Crystal record: Ta2Nb2N5 (Cm)

This crystal was derived from Ta4N5 (I4/m) by replacing 50% of the Ta by Nb in an ordered pattern.

Method
VASP relaxed the cell in r2SCAN, with PBE PAW potentials (N, Nb_sv, Ta_pv), a 520 eV cutoff, Gaussian smearing of 0.1 eV. A copy was also relaxed with PBEsol (Quantum ESPRESSO) and the machine-learned potential PET-MAD-S 1.6.

Computing times, on virtual CPUs of a shared Intel Xeon server
Method | k-points | One run
r2SCAN (VASP) | 9×9×9 | not given
r2SCAN (GPAW) | 9×9×9 | 25 min on 8 CPUs
PBEsol (Quantum ESPRESSO) | 9×9×9 | not given
MS1 (VASP) | 9×9×9 | not given
PET-MAD-S 1.6 | n/a | under 1 s on 1 CPU
One run is the wall time to compute the 9-atom cell from scratch, at fixed geometry with those k-points, plus any analysis of its bands, orbitals and charges, which differs between methods.

The density of states is a broadened average over interpolated bands, and can be 20% or more from the value at the Fermi level itself.

Structure
The crystal is monoclinic (Cm). Its primitive cell in JSON:
{"lattice_angstrom": [[-3.4545, 3.4415, 2.1384], [3.4545, -3.4415, 2.1384], [3.4405, 3.4275, -2.1384]], "species": ["N", "N", "N", "N", "N", "Nb", "Nb", "Ta", "Ta"], "fractional": [[0.0047, 0.993, 0.9977], [0.1882, 0.5977, 0.7859], [0.8046, 0.4138, 0.2185], [0.4062, 0.1887, 0.5949], [0.594, 0.8073, 0.4013], [0.0975, 0.2828, 0.3804], [0.7236, 0.1069, 0.8305], [0.8899, 0.7162, 0.6061], [0.2912, 0.8936, 0.1848]]}

Properties
Property | r2SCAN | PBEsol | PET-MAD-S 1.6
Formation energy (eV/atom) | −1.297 | −1.289 | −1.279
Volume per atom (Å³) | 11.25 | 11.02 | 11.24
Bulk modulus (GPa) | n/a | n/a | 263
Density of states within 0.4 eV of E_F (states/eV per atom) | 0.20 | 0.21 | n/a

It has no band gap in r2SCAN, and the states at the Fermi level are mainly Nb d and Ta d.

Stability
At 0 K, PET-MAD-S 1.6 finds no imaginary vibration in a supercell of 72 atoms. Its r2SCAN energy of mixing from Ta4N5 and Nb4N5 in the I4/m structure is −12 meV/atom.